Relaxed structures: SrMgZn2F8

Films of SrMgZn2F8 were cut with (010) or (100) faces. Each has the bulk's composition, and bare surfaces. Indices refer to the conventional cell of the ordered crystal (Cmmm). The in-plane lattice was held at the bulk's, and all atoms relaxed.

SrMgZn2F8 (Cmmm), relaxed in HSE06:
{"group": "Cmmm", "cell": {"a": 6.738, "b": 7.072, "c": 6.664}, "sites": [["F", "4i", 0, 0.331, 0], ["F", "4j", 0, 0.2978, 0.5], ["F", "8o", 0.2058, 0, 0.2878], ["Mg", "2d", 0, 0, 0.5], ["Sr", "2a", 0, 0, 0], ["Zn", "4l", 0, 0.5, 0.2668]]}

SrMgZn2F8 (Cmmm), relaxed in r2SCAN+D3(BJ):
{"group": "Cmmm", "cell": {"a": 6.673, "b": 7.006, "c": 6.633}, "sites": [["F", "4i", 0, 0.3315, 0], ["F", "4j", 0, 0.2963, 0.5], ["F", "8o", 0.2068, 0, 0.2885], ["Mg", "2d", 0, 0, 0.5], ["Sr", "2a", 0, 0, 0], ["Zn", "4l", 0, 0.5, 0.2671]]}

The (010) surface of SrMgZn2F8 (Cmmm), 10.6 Å film, relaxed in HSE06:
36
Lattice="6.6672 0 0 0 6.7394 0 0 0 22.8783" pbc="T T F"
F 0 0 6.681
F 3.334 0 6.66
Zn 1.738 0 7.794
Zn 4.929 0 7.794
Sr 0 3.37 7.753
F 1.933 2.055 7.858
F 4.734 2.055 7.858
F 1.933 4.684 7.858
F 4.734 4.684 7.858
Mg 3.334 3.37 8.226
F 0 0 9.087
F 3.334 0 9.38
F 3.334 3.37 10.116
F 0 3.37 10.166
Sr 0 0 11.439
Mg 3.334 0 11.439
F 1.897 1.407 11.439
F 4.77 1.407 11.439
Zn 1.708 3.37 11.439
Zn 4.959 3.37 11.439
F 1.897 5.333 11.439
F 4.77 5.333 11.439
F 0 3.37 12.712
F 3.334 3.37 12.762
F 3.334 0 13.499
F 0 0 13.791
Mg 3.334 3.37 14.652
F 1.933 2.055 15.021
F 4.734 2.055 15.021
F 1.933 4.684 15.021
F 4.734 4.684 15.021
Zn 1.738 0 15.085
Zn 4.929 0 15.085
Sr 0 3.37 15.125
F 0 0 16.197
F 3.334 0 16.218

The (010) surface of SrMgZn2F8 (Cmmm), 10.6 Å film, relaxed in PBEsol:
36
Lattice="6.6393 0 0 0 6.7104 0 0 0 22.8783" pbc="T T F"
F 0 0 6.698
F 3.32 0 6.677
Zn 1.728 0 7.817
Zn 4.912 0 7.817
Sr 0 3.355 7.775
F 1.918 2.043 7.875
F 4.721 2.043 7.875
F 1.918 4.668 7.875
F 4.721 4.668 7.875
Mg 3.32 3.355 8.24
F 0 0 9.101
F 3.32 0 9.38
F 3.32 3.355 10.133
F 0 3.355 10.169
Sr 0 0 11.439
Mg 3.32 0 11.439
F 1.883 1.401 11.439
F 4.756 1.401 11.439
Zn 1.695 3.355 11.439
Zn 4.944 3.355 11.439
F 1.883 5.309 11.439
F 4.756 5.309 11.439
F 0 3.355 12.709
F 3.32 3.355 12.746
F 3.32 0 13.499
F 0 0 13.778
Mg 3.32 3.355 14.639
F 1.918 2.043 15.003
F 4.721 2.043 15.003
F 1.918 4.668 15.003
F 4.721 4.668 15.003
Zn 1.728 0 15.062
Zn 4.912 0 15.062
Sr 0 3.355 15.103
F 0 0 16.181
F 3.32 0 16.201

The (010) surface of SrMgZn2F8 (Cmmm), 10.6 Å film, relaxed in r2SCAN:
36
Lattice="6.6485 0 0 0 6.6936 0 0 0 22.8783" pbc="T T F"
F 0 0 6.702
F 3.324 0 6.687
Sr 0 3.347 7.739
Zn 1.736 0 7.832
Zn 4.913 0 7.832
F 1.93 2.033 7.901
F 4.718 2.033 7.901
F 1.93 4.661 7.901
F 4.718 4.661 7.901
Mg 3.324 3.347 8.262
F 0 0 9.095
F 3.324 0 9.389
F 3.324 3.347 10.14
F 0 3.347 10.166
Sr 0 0 11.439
Mg 3.324 0 11.439
F 1.897 1.399 11.439
F 4.751 1.399 11.439
Zn 1.696 3.347 11.439
Zn 4.952 3.347 11.439
F 1.897 5.295 11.439
F 4.751 5.295 11.439
F 0 3.347 12.713
F 3.324 3.347 12.739
F 3.324 0 13.489
F 0 0 13.783
Mg 3.324 3.347 14.617
Zn 1.736 0 15.046
Zn 4.913 0 15.046
F 1.93 2.033 14.978
F 4.718 2.033 14.978
F 1.93 4.661 14.978
F 4.718 4.661 14.978
Sr 0 3.347 15.14
F 0 0 16.176
F 3.324 0 16.192

The (010) surface of SrMgZn2F8 (Cmmm), 10.6 Å film, relaxed in r2SCAN+D3(BJ):
36
Lattice="6.633 0 0 0 6.6742 0 0 0 22.8783" pbc="T T F"
F 0 0 6.709
F 3.316 0 6.692
Sr 0 3.337 7.738
Zn 1.732 0 7.844
Zn 4.901 0 7.844
F 1.926 2.026 7.915
F 4.707 2.026 7.915
F 1.926 4.649 7.915
F 4.707 4.649 7.915
Mg 3.316 3.337 8.274
F 0 0 9.1
F 3.316 0 9.395
F 3.316 3.337 10.146
F 0 3.337 10.164
Sr 0 0 11.439
Mg 3.316 0 11.439
F 1.893 1.394 11.439
F 4.74 1.394 11.439
Zn 1.689 3.337 11.439
Zn 4.944 3.337 11.439
F 1.893 5.281 11.439
F 4.74 5.281 11.439
F 0 3.337 12.714
F 3.316 3.337 12.732
F 3.316 0 13.484
F 0 0 13.778
Mg 3.316 3.337 14.604
Zn 1.732 0 15.034
Zn 4.901 0 15.034
F 1.926 2.026 14.963
F 4.707 2.026 14.963
F 1.926 4.649 14.963
F 4.707 4.649 14.963
Sr 0 3.337 15.141
F 0 0 16.17
F 3.316 0 16.186

The (100) surface of SrMgZn2F8 (Cmmm), 10.1 Å film, relaxed in HSE06:
36
Lattice="6.6672 0 0 0 7.0704 0 0 0 22.4789" pbc="T T F"
F 1.931 3.535 6.536
F 4.736 3.535 6.536
F 3.334 1.263 7.677
Sr 0 3.535 7.702
F 3.334 5.807 7.677
F 0 1.161 7.822
Mg 3.334 3.535 7.779
F 0 5.91 7.822
Zn 1.742 0 7.918
Zn 4.926 0 7.918
F 1.927 3.535 9.256
F 4.741 3.535 9.256
F 1.92 0 9.861
F 4.747 0 9.861
Sr 0 0 11.239
Mg 3.334 0 11.239
F 3.334 2.072 11.239
F 0 2.327 11.239
Zn 1.772 3.535 11.239
Zn 4.895 3.535 11.239
F 0 4.743 11.239
F 3.334 4.999 11.239
F 1.92 0 12.618
F 4.747 0 12.618
F 1.927 3.535 13.222
F 4.741 3.535 13.222
Zn 1.742 0 14.561
Zn 4.926 0 14.561
F 0 1.161 14.657
Mg 3.334 3.535 14.7
F 0 5.91 14.657
F 3.334 1.263 14.802
Sr 0 3.535 14.777
F 3.334 5.807 14.802
F 1.931 3.535 15.943
F 4.736 3.535 15.943

The (100) surface of SrMgZn2F8 (Cmmm), 10.1 Å film, relaxed in PBEsol:
36
Lattice="6.6393 0 0 0 7.0348 0 0 0 22.4789" pbc="T T F"
F 1.913 3.517 6.547
F 4.726 3.517 6.547
F 3.32 1.26 7.683
Sr 0 3.517 7.724
F 3.32 5.775 7.683
F 0 1.157 7.829
Mg 3.32 3.517 7.794
F 0 5.878 7.829
Zn 1.73 0 7.925
Zn 4.909 0 7.925
F 1.912 3.517 9.268
F 4.727 3.517 9.268
F 1.905 0 9.862
F 4.734 0 9.862
Sr 0 0 11.239
Mg 3.32 0 11.239
F 3.32 2.063 11.239
F 0 2.315 11.239
Zn 1.763 3.517 11.239
Zn 4.876 3.517 11.239
F 0 4.72 11.239
F 3.32 4.972 11.239
F 1.905 0 12.617
F 4.734 0 12.617
F 1.912 3.517 13.211
F 4.727 3.517 13.211
Zn 1.73 0 14.554
Zn 4.909 0 14.554
F 0 1.157 14.65
F 0 5.878 14.65
Mg 3.32 3.517 14.685
F 3.32 1.26 14.796
Sr 0 3.517 14.755
F 3.32 5.775 14.796
F 1.913 3.517 15.932
F 4.726 3.517 15.932

The (100) surface of SrMgZn2F8 (Cmmm), 10.1 Å film, relaxed in r2SCAN:
36
Lattice="6.6485 0 0 0 7.0331 0 0 0 22.4789" pbc="T T F"
F 1.926 3.517 6.552
F 4.723 3.517 6.552
F 3.324 1.265 7.703
Sr 0 3.517 7.735
F 3.324 5.768 7.703
Mg 3.324 3.517 7.8
Zn 1.737 0 7.936
Zn 4.912 0 7.936
F 0 1.153 7.865
F 0 5.88 7.865
F 1.927 3.517 9.273
F 4.721 3.517 9.273
F 1.921 0 9.865
F 4.727 0 9.865
Sr 0 0 11.239
Mg 3.324 0 11.239
F 3.324 2.059 11.239
F 0 2.321 11.239
Zn 1.771 3.517 11.239
Zn 4.878 3.517 11.239
F 0 4.712 11.239
F 3.324 4.974 11.239
F 1.921 0 12.614
F 4.727 0 12.614
F 1.927 3.517 13.206
F 4.721 3.517 13.206
Zn 1.737 0 14.543
Zn 4.912 0 14.543
F 0 1.153 14.614
F 0 5.88 14.614
Sr 0 3.517 14.744
Mg 3.324 3.517 14.679
F 3.324 1.265 14.775
F 3.324 5.768 14.775
F 1.926 3.517 15.927
F 4.723 3.517 15.927

The (100) surface of SrMgZn2F8 (Cmmm), 10.1 Å film, relaxed in r2SCAN+D3(BJ):
36
Lattice="6.633 0 0 0 7.0073 0 0 0 22.4789" pbc="T T F"
F 1.921 3.504 6.554
F 4.712 3.504 6.554
F 3.316 1.265 7.71
Sr 0 3.504 7.742
F 3.316 5.742 7.71
Mg 3.316 3.504 7.804
Zn 1.733 0 7.942
Zn 4.9 0 7.942
F 0 1.15 7.876
F 0 5.857 7.876
F 1.923 3.504 9.275
F 4.71 3.504 9.275
F 1.918 0 9.868
F 4.715 0 9.868
Sr 0 0 11.239
Mg 3.316 0 11.239
F 3.316 2.051 11.239
F 0 2.313 11.239
Zn 1.767 3.504 11.239
Zn 4.866 3.504 11.239
F 0 4.695 11.239
F 3.316 4.956 11.239
F 1.918 0 12.611
F 4.715 0 12.611
F 1.923 3.504 13.204
F 4.71 3.504 13.204
Zn 1.733 0 14.537
Zn 4.9 0 14.537
F 0 1.15 14.603
F 0 5.857 14.603
Sr 0 3.504 14.737
Mg 3.316 3.504 14.675
F 3.316 1.265 14.769
F 3.316 5.742 14.769
F 1.921 3.504 15.925
F 4.712 3.504 15.925
